Relaxed structures: Ga8P5Sb3

One point defect at a time was put into Ga8P5Sb3: P-on-Ga antisite (next to 2 P and 2 Sb); Sb-on-Ga antisite (next to 4 P). The perfect cell has 32 atoms. Its lattice was held, and the atoms relaxed.

Ga8P5Sb3 (R3), relaxed in r2SCAN+D4:
{"group": "R3", "cell": {"a": 9.85, "c": 12.096}, "sites": [["Ga", "3a", 0, 0, 0.1726], ["Ga", "3a", 0, 0, 0.8469], ["Ga", "9b", 0.0592, 0.2592, 0.6126], ["Ga", "9b", 0.0998, 0.696, 0.0451], ["P", "3a", 0, 0, 0.3644], ["P", "3a", 0, 0, 0.6524], ["P", "9b", 0.0907, 0.687, 0.5434], ["Sb", "9b", 0.0216, 0.2662, 0.1202]]}

A neutral P-on-Ga antisite (next to 2 P and 2 Sb) in Ga8P5Sb3 (R3), 32-atom cell, relaxed in r2SCAN:
32
Lattice="-9.9011 0 0 -4.9506 -8.5746 0 4.9506 -2.8582 8.1093" pbc="T T T"
P -4.94 -2.858 0.352
Ga -3.942 -5.116 0.534
Ga -7.413 -2.705 0.516
Ga -3.468 -0.786 0.559
Sb -12.322 -8.858 1.434
Sb -1.445 -2.134 1.448
Sb -6.005 -6.377 1.476
Ga -4.916 -8.669 2.124
Ga -9.916 -5.742 2.207
P -8.759 -7.956 2.558
P -2.515 -5.597 2.554
P -8.509 -3.652 2.569
Ga -10.547 -9.249 3.303
Ga -6.53 -4.597 3.368
Ga -2.682 -3.419 3.384
P -4.951 -2.886 3.856
P -4.97 -8.555 4.444
Ga -7.41 -8.267 4.626
Ga -3.475 -6.61 4.627
Ga 0.968 -2.203 4.649
Sb -1.333 -7.875 5.422
Sb -1.123 -3.455 5.508
Sb -7.355 -5.829 5.554
Ga -0.003 -5.731 6.131
Ga -4.963 -2.779 6.217
P -8.511 -9.327 6.595
P -3.862 -5.142 6.61
P -2.53 -10.907 6.726
Ga -6.603 -10.344 7.454
P -2.683 -8.797 7.537
Ga -5.636 -6.411 7.463
P -5.021 -8.667 7.946

A neutral P-on-Ga antisite (next to 2 P and 2 Sb) in Ga8P5Sb3 (R3), 32-atom cell, relaxed in PBEsol:
32
Lattice="-9.822 0 0 -4.911 -8.5061 0 4.911 -2.8354 8.0587" pbc="T T T"
P -4.893 -2.832 0.429
Ga -3.874 -5.056 0.511
Ga -7.368 -2.837 0.459
Ga -3.435 -0.76 0.529
Sb -12.222 -8.87 1.377
Sb -1.423 -2.133 1.446
Sb -5.952 -6.336 1.459
Ga -4.861 -8.618 2.16
Ga -9.832 -5.696 2.235
P -8.637 -7.858 2.531
P -2.493 -5.615 2.505
P -8.498 -3.601 2.552
Ga -10.434 -9.178 3.237
Ga -6.494 -4.546 3.321
Ga -2.672 -3.433 3.343
P -4.913 -2.865 3.823
P -4.943 -8.485 4.489
Ga -7.358 -8.165 4.608
Ga -3.484 -6.539 4.579
Ga 0.973 -2.189 4.639
Sb -1.336 -7.831 5.372
Sb -1.141 -3.447 5.475
Sb -7.3 -5.704 5.553
Ga -0.023 -5.701 6.143
Ga -4.947 -2.747 6.187
P -8.473 -9.222 6.531
P -3.807 -5.059 6.529
P -2.508 -10.786 6.689
Ga -6.558 -10.249 7.397
Ga -5.559 -6.36 7.408
P -2.656 -8.652 7.515
P -4.943 -8.601 7.907

A neutral Sb-on-Ga antisite (next to 4 P) in Ga8P5Sb3 (R3), 32-atom cell, relaxed in r2SCAN:
{"group": "R3", "cell": {"a": 9.901, "c": 24.328}, "sites": [["Ga", "3a", 0, 0, 0.0874], ["Ga", "3a", 0, 0, 0.5834], ["Ga", "3a", 0, 0, 0.9234], ["Ga", "9b", 0.0203, 0.2577, 0.1887], ["Ga", "9b", 0.0428, 0.2625, 0.687], ["Ga", "9b", 0.135, 0.7248, 0.4728], ["Ga", "9b", 0.1364, 0.7282, 0.9731], ["P", "3a", 0, 0, 0.1837], ["P", "3a", 0, 0, 0.3313], ["P", "3a", 0, 0, 0.679], ["P", "3a", 0, 0, 0.8268], ["P", "9b", 0.0192, 0.2614, 0.9383], ["P", "9b", 0.0234, 0.2902, 0.4368], ["Sb", "3a", 0, 0, 0.4381], ["Sb", "9b", 0.0835, 0.6801, 0.7271], ["Sb", "9b", 0.091, 0.6951, 0.2253]]}

A neutral Sb-on-Ga antisite (next to 4 P) in Ga8P5Sb3 (R3), 32-atom cell, relaxed in PBEsol:
{"group": "R3", "cell": {"a": 9.822, "c": 24.176}, "sites": [["Ga", "3a", 0, 0, 0.0899], ["Ga", "3a", 0, 0, 0.5843], ["Ga", "3a", 0, 0, 0.924], ["Ga", "9b", 0.0164, 0.2563, 0.1881], ["Ga", "9b", 0.0428, 0.2629, 0.6861], ["Ga", "9b", 0.1367, 0.7273, 0.4722], ["Ga", "9b", 0.1394, 0.7309, 0.9726], ["P", "3a", 0, 0, 0.1874], ["P", "3a", 0, 0, 0.3325], ["P", "3a", 0, 0, 0.681], ["P", "3a", 0, 0, 0.8266], ["P", "9b", 0.0142, 0.2582, 0.9373], ["P", "9b", 0.018, 0.2868, 0.4357], ["Sb", "3a", 0, 0, 0.4406], ["Sb", "9b", 0.0825, 0.6774, 0.7274], ["Sb", "9b", 0.0903, 0.6952, 0.2252]]}

A neutral Sb-on-Ga antisite (next to 4 P) in Ga8P5Sb3 (R3), 32-atom cell, relaxed in r2SCAN+D4:
{"group": "R3", "cell": {"a": 9.85, "c": 24.191}, "sites": [["Ga", "3a", 0, 0, 0.0763], ["Ga", "3a", 0, 0, 0.4167], ["Ga", "3a", 0, 0, 0.9124], ["Ga", "9b", 0.0578, 0.8014, 0.1939], ["Ga", "9b", 0.0611, 0.8031, 0.6936], ["Ga", "9b", 0.0951, 0.4095, 0.4781], ["Ga", "9b", 0.113, 0.4044, 0.98], ["P", "3a", 0, 0, 0.1732], ["P", "3a", 0, 0, 0.3207], ["P", "3a", 0, 0, 0.6684], ["P", "3a", 0, 0, 0.8158], ["P", "9b", 0.0665, 0.3769, 0.2301], ["P", "9b", 0.0912, 0.4057, 0.7285], ["Sb", "3a", 0, 0, 0.5611], ["Sb", "9b", 0.0136, 0.7504, 0.9396], ["Sb", "9b", 0.0288, 0.7578, 0.4414]]}
